Relaxed structures: ScAs

One point defect at a time was put into ScAs: Sc vacancy; As interstitial. The perfect cell has 32 atoms. Its lattice was held, and the atoms relaxed.

A neutral Sc vacancy in ScAs (P63/mmc), 32-atom cell, relaxed in r2SCAN (VASP):
{"group": "P3m1", "cell": {"a": 7.73, "c": 12.931}, "sites": [["As", "1a", 0, 0, 0.2498], ["As", "1b", "1/3", "2/3", 0.0019], ["As", "1b", "1/3", "2/3", 0.4996], ["As", "1c", "2/3", "1/3", 0.7501], ["As", "3d", 0.0006, 0.5003, 0.2499], ["As", "3d", 0.1723, 0.3446, 0.7509], ["As", "3d", 0.3306, 0.1653, 0.9996], ["As", "3d", 0.3326, 0.1663, 0.5002], ["Sc", "1a", 0, 0, 0.8686], ["Sc", "1c", "2/3", "1/3", 0.1211], ["Sc", "1c", "2/3", "1/3", 0.3791], ["Sc", "3d", 0.0015, 0.5007, 0.8785], ["Sc", "3d", 0.1645, 0.3291, 0.3818], ["Sc", "3d", 0.1667, 0.3334, 0.1223], ["Sc", "3d", 0.5012, 0.0023, 0.6196]]}

A neutral Sc vacancy in ScAs (P63/mmc), 32-atom cell, relaxed in PBEsol (VASP):
{"group": "P3m1", "cell": {"a": 7.632, "c": 12.816}, "sites": [["As", "1a", 0, 0, 0.2497], ["As", "1b", "1/3", "2/3", 0.0011], ["As", "1b", "1/3", "2/3", 0.4997], ["As", "1c", "2/3", "1/3", 0.7497], ["As", "3d", 0.0001, 0.5001, 0.2505], ["As", "3d", 0.1709, 0.3417, 0.7496], ["As", "3d", 0.3278, 0.1639, 0.5018], ["As", "3d", 0.3311, 0.1655, 0.9995], ["Sc", "1a", 0, 0, 0.8707], ["Sc", "1c", "2/3", "1/3", 0.1212], ["Sc", "1c", "2/3", "1/3", 0.3804], ["Sc", "3d", 0.001, 0.5005, 0.8782], ["Sc", "3d", 0.1649, 0.3298, 0.3812], ["Sc", "3d", 0.1669, 0.3337, 0.1219], ["Sc", "3d", 0.5012, 0.0025, 0.6192]]}

A neutral As interstitial in ScAs (P63/mmc), 32-atom cell, relaxed in r2SCAN (VASP):
{"group": "P-6m2", "cell": {"a": 7.73, "c": 12.931}, "sites": [["As", "1a", 0, 0, 0], ["As", "1c", "1/3", "2/3", 0], ["As", "1f", "2/3", "1/3", 0.5], ["As", "2h", "1/3", "2/3", 0.2578], ["As", "3j", 0.5209, 0.0418, 0], ["As", "3k", 0.1665, 0.333, 0.5], ["As", "6n", 0.3294, 0.1647, 0.2536], ["Sc", "2g", 0, 0, 0.3739], ["Sc", "2i", "2/3", "1/3", 0.1445], ["Sc", "6n", 0.0004, 0.5002, 0.3739], ["Sc", "6n", 0.1663, 0.3327, 0.1327]]}

A neutral As interstitial in ScAs (P63/mmc), 32-atom cell, relaxed in PBEsol (VASP):
{"group": "P-6m2", "cell": {"a": 7.632, "c": 12.816}, "sites": [["As", "1a", 0, 0, 0], ["As", "1c", "1/3", "2/3", 0], ["As", "1f", "2/3", "1/3", 0.5], ["As", "2h", "1/3", "2/3", 0.2572], ["As", "3j", 0.5225, 0.045, 0], ["As", "3k", 0.1667, 0.3335, 0.5], ["As", "6n", 0.3286, 0.1643, 0.254], ["Sc", "2g", 0, 0, 0.3741], ["Sc", "2i", "2/3", "1/3", 0.1461], ["Sc", "6n", 0.0002, 0.5001, 0.3736], ["Sc", "6n", 0.1665, 0.333, 0.1325]]}
